Computed properties of Hf5S7Se3 (Cm)

The starting structure is that of HfS2 (P-3m1), with 3/10 of the S replaced by Se in one ordered arrangement.

The geometry is from r2SCAN+D3(BJ) (our DFT code, 500 eV cutoff) under symmetry constraints. Single-point runs followed with the hybrid HSE06+D3(BJ) (our DFT code). Values from rVV10 (our DFT code) follow a separate relaxation.

Computing times, on virtual CPUs of a shared Intel Xeon server
Method | k-points | One run
r2SCAN+D3(BJ) (our DFT code) | 7×3×7 | 3.1 min on 4 CPUs
r2SCAN+D3(BJ) (VASP) | 7×3×7 | not given
rVV10 (our DFT code) | 7×3×7 | 2.5 min on 6 CPUs
r2SCAN+rVV10+SOC (our DFT code) | 7×3×7 | 4.1 min on 8 CPUs
HSE06+D3(BJ) (our DFT code) | 4×2×4 | 2.2 min on 4 CPUs
HISS (our DFT code) | 4×2×4 | 2.6 min on 4 CPUs
One run is the wall time to compute the 15-atom cell from scratch, at fixed geometry with those k-points, plus any analysis of its bands, orbitals and charges, which differs between methods. Semilocal runs correct the energies, forces and stresses of HSE06+D3(BJ) (our DFT code) and HISS (our DFT code) for a coarse k-mesh, and a single run's time leaves them out.

The formation energy's elemental references include the S8 molecule. The HSE06+D3(BJ) k-mesh is coarse, which can put its gap about 0.05 eV off.

data_Hf5S7Se3
_symmetry_space_group_name_H-M 'Cm'
_symmetry_Int_Tables_number 8
_cell_length_a 22.409
_cell_length_b 3.667
_cell_length_c 8.779
_cell_angle_alpha 90
_cell_angle_beta 104.45
_cell_angle_gamma 90
loop_
_atom_site_label
_atom_site_fract_x
_atom_site_fract_y
_atom_site_fract_z
S1 0.3818 0 0.4752
S2 0.4176 0 0.926
S3 0.9792 0 0.2758
S4 0.1825 0 0.8745
S5 0.2204 0 0.3263
S6 0.7834 0 0.6767
S7 0.8176 0 0.1246
Se1 0.0137 0 0.712
Se2 0.586 0 0.0918
Se3 0.6156 0 0.5097
Hf1 0.9976 0 0.0016
Hf2 0.6021 0 0.8026
Hf3 0.2033 0 0.6029
Hf4 0.8008 0 0.4004
Hf5 0.3987 0 0.1998

Band gap (eV): r2SCAN+D3(BJ) gives 1.15, HSE06+D3(BJ) gives 1.57, rVV10 gives 0.78
Formation energy (eV/atom): r2SCAN+D3(BJ) gives −1.788, rVV10 gives −1.569
Volume per atom (Å³): r2SCAN+D3(BJ) gives 23.29, rVV10 gives 23.70
Bulk modulus (GPa): rVV10 gives 38

In r2SCAN+D3(BJ) the gap is indirect; the valence edge is mainly Se p and S p; the conduction edge is mainly Hf d.

At 0 K, rVV10 finds no imaginary vibration at the zone centre.